Sc7Ge2Te2 (Imm2)

The starting structure is a calculated one from the Alexandria database (agm005571296).

The geometry is from r2SCAN (VASP, 500 eV cutoff) under symmetry constraints. Single-point runs followed with r2SCAN-L (VASP). Values from PBEsol (VASP) and the machine-learned potential PET-MAD-S 1.6 follow a separate relaxation.

Computing times, on virtual CPUs of a shared Intel Xeon server
Method | k-points | One run
r2SCAN (VASP) | 8×8×8 | 5.3 min on 16 CPUs
PBEsol (VASP) | 8×8×8 | 2.2 min on 12 CPUs
r2SCAN-L (VASP) | 8×8×8 | 6.2 min on 16 CPUs
PET-MAD-S 1.6 | n/a | under 1 s on 1 CPU
One run is the wall time to compute the 11-atom cell from scratch, at fixed geometry with those k-points, plus any analysis of its bands, orbitals and charges, which differs between methods.

r2SCAN-L is an orbital-free form of r2SCAN, which takes the density's Laplacian in place of the kinetic energy density. The density of states is a broadened average over interpolated bands, and can be 20% or more from the value at the Fermi level itself. The k-mesh alone can make changes of about 3% in the density of states, so its trend here is hardly resolved.

The crystal is orthorhombic (Imm2). Its primitive cell in extended XYZ format, in Å:
11
Lattice="0 4.0053 0 -4.442 -2.0027 -6.9479 -4.442 2.0027 6.9479" pbc="T T T"
Sc -0.005 0 0
Sc -5.308 4.005 1.806
Sc -5.308 0 -1.806
Sc -3.411 4.005 4.387
Sc -3.411 0 -4.387
Sc -2.27 2.003 -2.095
Sc -2.27 2.003 2.095
Ge -5.121 2.003 -3.696
Ge -5.121 2.003 3.696
Te -3.022 0 0
Te -6.579 2.003 0

Method | Formation energy (eV/atom) | Volume per atom (Å³) | Bulk modulus (GPa) | Density of states within 0.4 eV of E_F (states/eV per atom)
r2SCAN | −0.924 | 22.48 | n/a | 0.88
PBEsol | −0.869 | 21.67 | n/a | 1.02
PET-MAD-S 1.6 | −0.931 | 22.36 | 72 | n/a
r2SCAN-L | n/a | n/a | n/a | 0.97

It has no band gap in r2SCAN, and the states at the Fermi level are mainly Sc d.

At 0 K, PET-MAD-S 1.6 finds no imaginary vibration in a supercell of 22 atoms.